Relaxed structures: TaOSe

In TaOSe, every Se atom was replaced by S or Te. Each began in the structure of TaOSe, and the atoms and the lattice relaxed within its symmetry.

TaOS (Pmn21), held on the lattice of TaOSe, relaxed in PBEsol (VASP):
{"group": "Pmn2_1", "cell": {"a": 3.169, "b": 5.833, "c": 5.374}, "sites": [["O", "2a", 0, 0.4485, 0.2777], ["S", "2a", 0, 0.0628, 0.7027], ["Ta", "2a", 0, 0.6875, 0.0197]]}
